Relaxed structures: HfTiMoCo

Films of HfTiMoCo with (110) faces were cut to different thicknesses. Each has the bulk's composition, and bare surfaces. The in-plane lattice was held at the bulk's, and all atoms relaxed.

The (110) surface of HfTiMoCo (F-43m), 4.4 Å film, relaxed in r2SCAN:
8
Lattice="6.2698 0 0 0 4.4334 0 0 0 15.2" pbc="T T F"
Hf 3.065 2.217 6.395
Mo 4.797 0 6.493
Ti 0.036 2.217 6.714
Co 1.507 0 6.786
Co 4.642 2.217 8.414
Ti 3.171 0 8.485
Mo 1.662 2.217 8.707
Hf 6.199 0 8.805

The (110) surface of HfTiMoCo (F-43m), 4.4 Å film, relaxed in PBEsol:
8
Lattice="6.2222 0 0 0 4.3997 0 0 0 15.2" pbc="T T F"
Hf 3.046 2.2 6.39
Mo 4.759 0 6.524
Ti 0.034 2.2 6.72
Co 1.494 0 6.789
Co 4.605 2.2 8.411
Ti 3.145 0 8.48
Mo 1.648 2.2 8.676
Hf 6.157 0 8.81

The (110) surface of HfTiMoCo (F-43m), 6.6 Å film, relaxed in r2SCAN:
12
Lattice="6.2698 0 0 0 4.4334 0 0 0 17.3999" pbc="T T F"
Mo 4.742 0 6.439
Hf 3.102 2.217 6.451
Ti 0.015 2.217 6.599
Co 1.573 0 6.721
Ti 3.134 0 8.7
Hf 6.229 0 8.7
Mo 1.592 2.217 8.7
Co 4.665 2.217 8.7
Co 1.573 0 10.679
Ti 0.015 2.217 10.801
Hf 3.102 2.217 10.949
Mo 4.742 0 10.961

The (110) surface of HfTiMoCo (F-43m), 6.6 Å film, relaxed in PBEsol:
12
Lattice="6.2222 0 0 0 4.3997 0 0 0 17.3999" pbc="T T F"
Mo 4.705 0 6.471
Hf 3.077 2.2 6.455
Ti 0 2.2 6.616
Co 1.568 0 6.733
Ti 3.121 0 8.7
Hf 6.188 0 8.7
Mo 1.586 2.2 8.7
Co 4.627 2.2 8.7
Co 1.568 0 10.667
Ti 0 2.2 10.784
Mo 4.705 0 10.929
Hf 3.077 2.2 10.944

The (110) surface of HfTiMoCo (F-43m), 8.8 Å film, relaxed in r2SCAN:
16
Lattice="6.2698 0 0 0 4.4334 0 0 0 19.5999" pbc="T T F"
Mo 4.765 0 6.433
Hf 3.112 2.217 6.432
Ti 0.026 2.217 6.618
Co 1.565 0 6.702
Ti 3.133 0 8.606
Co 4.674 2.217 8.63
Hf 6.24 0 8.732
Mo 1.563 2.217 8.677
Mo 4.697 0 10.923
Hf 3.106 2.217 10.868
Co 1.539 0 10.97
Ti 6.268 2.217 10.994
Co 4.7 2.217 12.898
Ti 3.161 0 12.982
Hf 6.246 0 13.168
Mo 1.631 2.217 13.167

The (110) surface of HfTiMoCo (F-43m), 8.8 Å film, relaxed in PBEsol:
16
Lattice="6.2222 0 0 0 4.3997 0 0 0 19.5999" pbc="T T F"
Hf 3.087 2.2 6.446
Mo 4.722 0 6.485
Ti 0.009 2.2 6.641
Co 1.557 0 6.727
Ti 3.118 0 8.609
Co 4.642 2.2 8.636
Hf 6.199 0 8.744
Mo 1.554 2.2 8.675
Mo 4.665 0 10.925
Hf 3.088 2.2 10.856
Co 1.531 0 10.964
Ti 0.007 2.2 10.991
Co 4.668 2.2 12.873
Ti 3.12 0 12.959
Mo 1.611 2.2 13.115
Hf 6.198 0 13.154
